Relaxed structures: ScInN2

The outermost plane of Sc on both faces of a (110) film of ScInN2 was replaced by Al, Ga or Y. The film has 16 atoms in its cell. They relaxed, at the in-plane lattice that an earlier step gave it.

A (110) film of ScInN2, about 9 Å thick ({100} on the underlying cubic axes), relaxed in PBEsol (VASP):
16
Lattice="4.6003 0 0 0 4.5447 0 0 0 19.8301" pbc="T T F"
N 2.3 2.272 6.438
In 2.3 0 6.462
N 0 0 6.615
Sc 0 2.272 6.603
N 0 2.272 8.749
Sc 0 0 8.78
N 2.3 0 8.785
In 2.3 2.272 8.751
Sc 0 2.272 11.05
N 2.3 2.272 11.045
N 0 0 11.081
In 2.3 0 11.079
Sc 0 0 13.227
N 0 2.272 13.215
N 2.3 0 13.392
In 2.3 2.272 13.368

A (110) film of ScInN2, about 9 Å thick ({100} on the underlying cubic axes), with Al for the outermost Sc, relaxed in PBEsol (VASP):
16
Lattice="4.6003 0 0 0 4.5447 0 0 0 19.9291" pbc="T T F"
In 2.3 0 6.491
N 0 0 6.646
N 2.3 2.272 6.561
Al 0 2.272 6.831
Sc 0 0 8.806
N 2.3 0 8.834
N 0 2.272 8.768
In 2.3 2.272 8.828
In 2.3 0 11.101
Sc 0 2.272 11.123
N 2.3 2.272 11.095
N 0 0 11.161
Al 0 0 13.098
N 0 2.272 13.283
N 2.3 0 13.368
In 2.3 2.272 13.438

A (110) film of ScInN2, about 9 Å thick ({100} on the underlying cubic axes), with Ga for the outermost Sc, relaxed in PBEsol (VASP):
16
Lattice="4.6003 0 0 0 4.5447 0 0 0 19.9291" pbc="T T F"
In 2.3 0 6.477
N 0 0 6.618
N 2.3 2.272 6.555
Ga 0 2.272 6.788
Sc 0 0 8.797
N 2.3 0 8.818
N 0 2.272 8.813
In 2.3 2.272 8.827
N 0 0 11.116
In 2.3 0 11.102
Sc 0 2.272 11.133
N 2.3 2.272 11.111
Ga 0 0 13.141
N 0 2.272 13.311
N 2.3 0 13.374
In 2.3 2.272 13.452

A (110) film of ScInN2, about 9 Å thick ({100} on the underlying cubic axes), with Y for the outermost Sc, relaxed in PBEsol (VASP):
16
Lattice="4.6003 0 0 0 4.5447 0 0 0 19.9291" pbc="T T F"
Y 0 2.272 6.442
N 2.3 2.272 6.419
In 2.3 0 6.536
N 0 0 6.656
Sc 0 0 8.841
N 2.3 0 8.817
N 0 2.272 8.828
In 2.3 2.272 8.796
N 0 0 11.102
In 2.3 0 11.134
Sc 0 2.272 11.088
N 2.3 2.272 11.112
N 0 2.272 13.274
In 2.3 2.272 13.393
Y 0 0 13.487
N 2.3 0 13.511
